Relaxed structures: ZnGeN2

In ZnGeN2, one Zn atom in 7 was replaced by Al or Ag. All runs used one cell of 28 atoms, in which the atoms and the lattice relaxed.

Al substituting for Zn in ZnGeN2 (R3m), 1 in 7, relaxed in PBE (VASP):
{"group": "R3", "cell": {"a": 8.572, "c": 15.82}, "sites": [["Al", "3a", 0, 0, 0.2095], ["Ge", "3a", 0, 0, 0.7212], ["Ge", "9b", 0.0492, 0.8093, 0.3861], ["Ge", "9b", 0.1442, 0.4306, 0.7206], ["N", "3a", 0, 0, 0.3355], ["N", "3a", 0, 0, 0.8351], ["N", "9b", 0.0469, 0.8091, 0.0096], ["N", "9b", 0.0493, 0.8119, 0.4998], ["N", "9b", 0.1398, 0.4292, 0.344], ["N", "9b", 0.1543, 0.443, 0.8363], ["Zn", "9b", 0.0477, 0.8088, 0.8765], ["Zn", "9b", 0.1432, 0.4279, 0.21]]}

Ag substituting for Zn in ZnGeN2 (R3m), 1 in 7, spin-polarized, relaxed in PBE (VASP):
{"group": "R3", "cell": {"a": 8.541, "c": 16.204}, "sites": [["Ag", "3a", 0, 0, 0.9284], ["Ge", "3a", 0, 0, 0.4348], ["Ge", "9b", 0.0475, 0.8091, 0.1041], ["Ge", "9b", 0.1417, 0.427, 0.433], ["N", "3a", 0, 0, 0.0681], ["N", "3a", 0, 0, 0.5468], ["N", "9b", 0.0474, 0.8066, 0.2157], ["N", "9b", 0.0486, 0.8099, 0.7234], ["N", "9b", 0.1286, 0.412, 0.5431], ["N", "9b", 0.146, 0.4285, 0.0556], ["Zn", "9b", 0.0479, 0.8103, 0.5912], ["Zn", "9b", 0.1453, 0.4308, 0.9244]]}
